Relaxed structures: Ni3Sn2Bi2

A uniaxial stress strained Ni3Sn2Bi2 along [100]. Positive strain is tensile. Indices refer to the conventional cell of the ordered crystal (Cm). The atoms and the rest of the lattice relaxed, so that the only stress is the imposed one.

Ni3Sn2Bi2 (Cm), relaxed in PBE (CP2K):
{"group": "Cm", "cell": {"a": 12.76, "b": 4.188, "c": 5.526, "beta": 104.98}, "sites": [["Bi", "2a", 0.169, 0, 0.8143], ["Bi", "2a", 0.428, 0, 0.6844], ["Ni", "2a", 0.2195, 0, 0.3334], ["Ni", "2a", 0.2799, 0.5, 0.6577], ["Ni", "2a", 0.4975, 0.5, 0.0198], ["Sn", "2a", 0.0783, 0.5, 0.302], ["Sn", "2a", 0.3278, 0.5, 0.1884]]}

Ni3Sn2Bi2 (Cm), +1% uniaxial strain along [100], relaxed in PBEsol (VASP):
{"group": "Cm", "cell": {"a": 12.557, "b": 4.094, "c": 5.363, "beta": 104.95}, "sites": [["Bi", "2a", 0.1675, 0, 0.8113], ["Bi", "2a", 0.4279, 0, 0.6846], ["Ni", "2a", 0.2198, 0, 0.3326], ["Ni", "2a", 0.2801, 0.5, 0.6603], ["Ni", "2a", 0.4977, 0.5, 0.0217], ["Sn", "2a", 0.0794, 0.5, 0.3011], ["Sn", "2a", 0.3275, 0.5, 0.1884]]}

Ni3Sn2Bi2 (Cm), +1% uniaxial strain along [100], relaxed in PBE (CP2K):
{"group": "Cm", "cell": {"a": 12.888, "b": 4.172, "c": 5.514, "beta": 104.85}, "sites": [["Bi", "2a", 0.1686, 0, 0.8149], ["Bi", "2a", 0.4276, 0, 0.6841], ["Ni", "2a", 0.2205, 0, 0.3341], ["Ni", "2a", 0.2791, 0.5, 0.6572], ["Ni", "2a", 0.4974, 0.5, 0.0202], ["Sn", "2a", 0.079, 0.5, 0.3023], ["Sn", "2a", 0.3279, 0.5, 0.1872]]}

Ni3Sn2Bi2 (Cm), +2% uniaxial strain along [100], relaxed in PBEsol (VASP):
{"group": "Cm", "cell": {"a": 12.682, "b": 4.079, "c": 5.352, "beta": 104.84}, "sites": [["Bi", "2a", 0.1671, 0, 0.8117], ["Bi", "2a", 0.4275, 0, 0.6842], ["Ni", "2a", 0.2204, 0, 0.3332], ["Ni", "2a", 0.2797, 0.5, 0.6597], ["Ni", "2a", 0.4975, 0.5, 0.0225], ["Sn", "2a", 0.0802, 0.5, 0.3014], ["Sn", "2a", 0.3276, 0.5, 0.1873]]}

Ni3Sn2Bi2 (Cm), +2% uniaxial strain along [100], relaxed in PBE (CP2K):
{"group": "Cm", "cell": {"a": 13.015, "b": 4.156, "c": 5.503, "beta": 104.73}, "sites": [["Bi", "2a", 0.1681, 0, 0.8155], ["Bi", "2a", 0.4271, 0, 0.6837], ["Ni", "2a", 0.2214, 0, 0.3349], ["Ni", "2a", 0.2784, 0.5, 0.6566], ["Ni", "2a", 0.4972, 0.5, 0.0207], ["Sn", "2a", 0.0797, 0.5, 0.3026], ["Sn", "2a", 0.328, 0.5, 0.1859]]}

Ni3Sn2Bi2 (Cm), +3% uniaxial strain along [100], relaxed in PBEsol (VASP):
{"group": "Cm", "cell": {"a": 12.806, "b": 4.064, "c": 5.341, "beta": 104.74}, "sites": [["Bi", "2a", 0.1667, 0, 0.8122], ["Bi", "2a", 0.4272, 0, 0.6838], ["Ni", "2a", 0.221, 0, 0.3338], ["Ni", "2a", 0.2793, 0.5, 0.6592], ["Ni", "2a", 0.4973, 0.5, 0.0232], ["Sn", "2a", 0.0809, 0.5, 0.3017], ["Sn", "2a", 0.3276, 0.5, 0.1862]]}

Ni3Sn2Bi2 (Cm), +3% uniaxial strain along [100], relaxed in PBE (CP2K):
{"group": "Cm", "cell": {"a": 13.143, "b": 4.141, "c": 5.492, "beta": 104.62}, "sites": [["Bi", "2a", 0.1678, 0, 0.8159], ["Bi", "2a", 0.4268, 0, 0.6833], ["Ni", "2a", 0.222, 0, 0.3357], ["Ni", "2a", 0.2781, 0.5, 0.6561], ["Ni", "2a", 0.497, 0.5, 0.0216], ["Sn", "2a", 0.0804, 0.5, 0.3027], ["Sn", "2a", 0.328, 0.5, 0.1847]]}

Ni3Sn2Bi2 (Cm), +3% uniaxial strain along [100], other dimensions held, relaxed in PBEsol (VASP):
{"group": "Cm", "cell": {"a": 12.806, "b": 4.108, "c": 5.387, "beta": 105.5}, "sites": [["Bi", "2a", 0.1667, 0, 0.8113], ["Bi", "2a", 0.4267, 0, 0.6841], ["Ni", "2a", 0.2209, 0, 0.3324], ["Ni", "2a", 0.2794, 0.5, 0.6597], ["Ni", "2a", 0.4973, 0.5, 0.0245], ["Sn", "2a", 0.0814, 0.5, 0.3011], ["Sn", "2a", 0.3275, 0.5, 0.1868]]}

Ni3Sn2Bi2 (Cm), +3% uniaxial strain along [100], other dimensions held, relaxed in PBE (CP2K):
{"group": "Cm", "cell": {"a": 13.143, "b": 4.187, "c": 5.537, "beta": 105.42}, "sites": [["Bi", "2a", 0.1677, 0, 0.8147], ["Bi", "2a", 0.4262, 0, 0.6836], ["Ni", "2a", 0.2218, 0, 0.3339], ["Ni", "2a", 0.2782, 0.5, 0.6566], ["Ni", "2a", 0.4972, 0.5, 0.0238], ["Sn", "2a", 0.081, 0.5, 0.3023], ["Sn", "2a", 0.3279, 0.5, 0.185]]}
